Relaxed structures: Au3Ag7Zn

In Au3Ag7Zn, one Au atom in 9 was replaced by Li or Cu. All runs used one cell of 33 atoms, in which the atoms and the lattice relaxed.

Au3Ag7Zn (P3), relaxed in r2SCAN:
{"group": "P3", "cell": {"a": 5.726, "c": 6.96}, "sites": [["Ag", "1a", 0, 0, 0.9993], ["Ag", "3d", 0.0006, 0.5003, 0.0045], ["Ag", "3d", 0.3372, 0.1684, 0.3373], ["Au", "3d", 0.1675, 0.8322, 0.6658], ["Zn", "1b", "1/3", "2/3", 0.35]]}

Au3Ag7Zn (P3), relaxed in PBEsol:
{"group": "P3", "cell": {"a": 5.66, "c": 6.894}, "sites": [["Ag", "1a", 0, 0, 0.9992], ["Ag", "3d", 0.0001, 0.5, 0.9961], ["Ag", "3d", 0.3371, 0.1687, 0.662], ["Au", "3d", 0.1675, 0.3351, 0.3336], ["Zn", "1b", "1/3", "2/3", 0.6535]]}

Li substituting for Au in Au3Ag7Zn (P3), 1 in 9, relaxed in r2SCAN:
33
Lattice="5.733 -0.0097 6.9658 -2.8602 4.9599 6.9531 -2.8363 -4.938 6.9476" pbc="T T T"
Au 1.418 -0.864 4.632
Au -1.431 -0.819 4.627
Au -0.054 1.715 4.619
Ag 0.012 0.006 6.943
Ag -1.396 -2.484 6.971
Ag 1.462 -2.476 6.999
Ag -2.838 0.006 6.985
Ag 2.879 -0.01 6.977
Ag -1.398 2.486 7.009
Ag 1.44 2.47 6.962
Ag -1.388 -4.116 9.312
Ag 0.022 -1.66 9.316
Ag -1.447 0.83 9.32
Ag 4.281 0.838 9.307
Ag 1.456 0.853 9.287
Ag -2.873 3.285 9.288
Zn 2.888 -1.652 9.398
Zn -2.829 -1.642 9.367
Zn 0.016 3.299 9.409
Au 2.898 -3.307 11.593
Li -4.292 -0.793 11.626
Au -1.488 -0.815 11.588
Au 1.473 -0.786 11.582
Au 0.013 1.666 11.587
Au 1.45 4.141 11.58
Ag 1.468 -2.47 13.927
Ag -5.675 0.01 13.877
Ag 0.025 0.005 13.894
Ag 1.471 2.479 13.916
Ag -2.828 -0.004 13.964
Ag 0.062 -1.646 16.264
Ag 1.472 0.808 16.271
Ag -1.402 0.857 16.268

Li substituting for Au in Au3Ag7Zn (P3), 1 in 9, relaxed in PBEsol:
33
Lattice="5.6698 -0.0156 6.8944 -2.8302 4.8975 6.8788 -2.8048 -4.8847 6.8804" pbc="T T T"
Au 1.401 -0.854 4.588
Au -1.417 -0.812 4.584
Au -0.033 1.679 4.575
Ag -1.381 -2.459 6.894
Ag 1.44 -2.454 6.922
Ag -2.809 0.005 6.915
Ag 0.011 0.001 6.885
Ag 2.845 -0.014 6.905
Ag 1.425 2.436 6.893
Ag -1.389 2.451 6.92
Ag -1.372 -4.076 9.215
Ag 0.023 -1.647 9.224
Ag -1.429 0.816 9.228
Ag 1.443 0.836 9.203
Ag 4.236 0.819 9.218
Ag -2.839 3.24 9.193
Zn -2.793 -1.632 9.252
Zn 2.854 -1.639 9.274
Zn 0.012 3.254 9.279
Au 2.851 -3.27 11.479
Li -4.243 -0.791 11.512
Au -1.452 -0.82 11.473
Au 1.454 -0.785 11.474
Au 0.01 1.639 11.472
Au 1.42 4.087 11.463
Ag -5.618 0.002 13.742
Ag 1.45 -2.451 13.792
Ag -2.799 -0.009 13.805
Ag 0.025 -0.005 13.769
Ag 1.451 2.438 13.771
Ag 0.06 -1.64 16.113
Ag -1.392 0.833 16.102
Ag 1.454 0.79 16.117

Cu substituting for Au in Au3Ag7Zn (P3), 1 in 9, relaxed in r2SCAN:
33
Lattice="5.6661 0.0398 6.913 -2.8612 4.9653 6.965 -2.892 -4.9391 6.9334" pbc="T T T"
Au -1.456 -0.82 4.62
Au 1.422 -0.795 4.609
Au -0.114 1.752 4.6
Ag -0.026 0.042 6.91
Ag 2.824 0.031 6.929
Ag -1.465 2.519 6.933
Ag -1.466 -2.444 6.979
Ag 1.379 -2.445 6.96
Ag -2.884 0.018 6.972
Ag 1.39 2.517 6.96
Ag 4.225 0.845 9.234
Ag -1.46 -4.084 9.286
Ag -0.057 -1.635 9.291
Ag -1.445 0.88 9.255
Ag 1.419 0.872 9.272
Ag -2.868 3.289 9.307
Zn -2.904 -1.615 9.371
Zn 2.8 -1.637 9.362
Zn -0.007 3.342 9.381
Au 2.859 -3.297 11.54
Au 1.363 -0.807 11.549
Au -1.604 -0.735 11.548
Cu -4.333 -0.796 11.594
Au -0.041 1.695 11.566
Au 1.467 4.112 11.568
Ag 1.358 -2.436 13.874
Ag -5.733 0.012 13.877
Ag -2.932 0.042 13.899
Ag -0.071 0.033 13.875
Ag 1.354 2.515 13.943
Ag -0.008 -1.631 16.249
Ag -1.492 0.87 16.235
Ag 1.415 0.832 16.266

Cu substituting for Au in Au3Ag7Zn (P3), 1 in 9, relaxed in PBEsol:
33
Lattice="5.5987 0.04 6.8421 -2.8311 4.9092 6.8973 -2.8624 -4.8834 6.8657" pbc="T T T"
Au -1.443 -0.809 4.578
Au 1.399 -0.784 4.565
Au -0.096 1.723 4.558
Ag -1.451 -2.417 6.902
Ag 1.358 -2.419 6.882
Ag -2.854 0.02 6.903
Ag -0.028 0.041 6.855
Ag 2.788 0.031 6.86
Ag -1.451 2.488 6.858
Ag 1.375 2.488 6.89
Ag 4.175 0.838 9.148
Ag -1.447 -4.04 9.191
Ag -0.057 -1.617 9.2
Zn 2.763 -1.616 9.241
Ag -1.433 0.869 9.17
Ag 1.4 0.863 9.189
Ag -2.84 3.252 9.219
Zn -2.87 -1.6 9.257
Zn -0.013 3.304 9.258
Au 2.804 -3.252 11.428
Au 1.34 -0.794 11.441
Au -1.572 -0.737 11.437
Cu -4.288 -0.787 11.487
Au -0.048 1.677 11.456
Au 1.43 4.076 11.457
Ag 1.335 -2.408 13.74
Ag -2.904 0.044 13.749
Ag -5.677 0.012 13.75
Ag -0.075 0.034 13.753
Ag 1.336 2.485 13.797
Ag -0.018 -1.612 16.1
Ag 1.39 0.828 16.114
Ag -1.483 0.86 16.076
